Crystal record: AgCoCrO4 (Imma)

The starting structure is that of LiCuVO4 (Imma), with Cu replaced by Co, Li replaced by Ag, and V replaced by Cr.

Method
VASP relaxed the atoms and the lattice in PBE+U, with PBE PAW potentials (O, Cr_pv, Co, Ag), a 520 eV cutoff, Gaussian smearing of 0.05 eV, U = 3.7 eV on Cr d, U = 3.32 eV on Co d and 5×5×5 k-points along the computed cell's own vectors. r2SCAN was run once at that geometry, with no U, from the same starting spins. Its potential for Cr has the 3p shell in the core. The spins are collinear and spin–orbit coupling is left out, so no moment has an orbital part. An atom's moment is the part within a sphere round it, so the atoms' moments needn't add up to the cell's. In a test, such moments on V to Ni lay typically 0.2 to 0.4 μB from measured ordered moments. In a test, a search of spin orders like the one below ended with antiparallel spins for three in four known antiferromagnets, and with parallel ones for seven in eight ferromagnets.

Computing times, on virtual CPUs of a shared Intel Xeon server
Method | k-points | Work | Runs | Total CPU time
PBE+U (VASP) | 5×5×5 | 1 cell of 14 atoms, relaxed | 20 | 9.1 h
r2SCAN (VASP) | 5×5×5 | 1 cell of 14 atoms, fixed geometry | 1 | 43 min
A total includes any relaxation, mostly from another method's geometry, and further runs for band edges, spin states, other properties or references, whose cells and meshes can differ.

In a metal, r2SCAN tends to overstate moments. The PBE+U formation energy is against the pure elements, each relaxed by the same method but with no U on Cr or Co. It includes the fitted corrections of Wang et al. (2021) that the Materials Project uses: −0.687 eV for each O, −1.999 eV for each Cr and −1.638 eV for each Co. In a test on known compounds, such values lay typically 0.05 eV per atom from measured enthalpies, and over 0.18 in one case of ten. It doesn't show whether the crystal is stable against other compounds.

Structure
The crystal is orthorhombic, Imma (No. 74), with a = 5.948 Å, b = 6.444 Å, c = 8.599 Å. These and the sites are of the conventional cell, and the computed one has 14 atoms.

Element | Site | Position | Spin moment in PBE+U (μB) | Spin moment in r2SCAN (μB)
O | 8i | 0.2424, 1/4, 0.0083 | 0.17 | 0.13
O | 8h | 0, 0.0335, 0.2518 | 0.19 | 0.14
Cr | 4e | 0, 1/4, 0.3729 | −1.75 | −1.37
Co | 4a | 0, 0, 0 | 2.72 | 2.66
Ag | 4d | 1/4, 1/4, 3/4 | 0.25 | 0.16

Results
Property | Method and value
Net spin moment of the 14-atom cell | PBE+U gives 4.00 μB, r2SCAN gives 4.00 μB
Formation energy | PBE+U gives −1.238 eV/atom
Volume | PBE+U gives 11.77 Å³ per atom

In PBE+U the state given has antiparallel spins that don't cancel, and no gap or one of under 0.1 eV. Its spins started with sizes of 4 μB on Cr and 0.6 μB on Co. The crystal was first relaxed from a start with parallel spins, and two other patterns of signs were then tried at that geometry. The lower lay 50 meV per atom of Co or Cr below the first state, so it was relaxed in its turn and is the one given. The first had parallel spins, with a net moment of 8.00 μB for this cell. An order that wasn't tried may lie lower. The relaxation kept the symmetry of the atoms and their starting spins. Any distortions of under 0.02 Å were then averaged out.